IrCo2Cu2Al5 (C2/m)

The starting structure is that of AlCu (C2/m), with 1/5 of the Cu replaced by Ir and 2/5 of the Cu replaced by Co in one ordered arrangement.

Method
We optimised the atoms and lattice with plane-wave r2SCAN in VASP, keeping the symmetry. For comparison we relaxed it with the machine-learned potential MACE-MPA-0.

Computing times, on virtual CPUs of a shared Intel Xeon server
Method | k-points | One run
r2SCAN (VASP) | 8×8×8 | not given
r2SCAN (GPAW) | 8×8×8 | 10 min on 8 CPUs
TM (VASP) | 8×8×8 | not given
MACE-MPA-0 | n/a | under 1 s on 1 CPU
One run is the wall time to compute the 10-atom cell from scratch, at fixed geometry with those k-points, plus any analysis of its bands, orbitals and charges, which differs between methods.

The properties listed below are for a state with no moment on Co. The density of states is a broadened average over interpolated bands, and can be 20% or more from the value at the Fermi level itself.

Structure
The crystal is monoclinic (C2/m). Its primitive cell in POSCAR format:
IrCo2Cu2Al5
1.0
0 -3.9746 0
-5.9769 1.9873 -0.2129
-2.2519 1.9873 -5.7242
Al Co Cu Ir
5 2 2 1
Direct
0.5 0.5 0.5
0.1606 0.4587 0.8625
0.8394 0.5413 0.1375
0.3665 0.9732 0.7598
0.6335 0.0268 0.2402
0.2646 0.2392 0.29
0.7354 0.7608 0.71
0.1105 0.7681 0.4529
0.8895 0.2319 0.5471
0 0 0

Stability
At 0 K, MACE-MPA-0 finds no imaginary vibration in a supercell of 80 atoms.

Properties
Property | Method and value
Formation energy (eV/atom) | r2SCAN gives −0.411, MACE-MPA-0 gives −0.424
Volume per atom (Å³) | r2SCAN gives 13.41, MACE-MPA-0 gives 13.74
Bulk modulus (GPa) | MACE-MPA-0 gives 140
Density of states at E_F (states/eV per atom) | r2SCAN gives 0.46

It has no band gap in r2SCAN.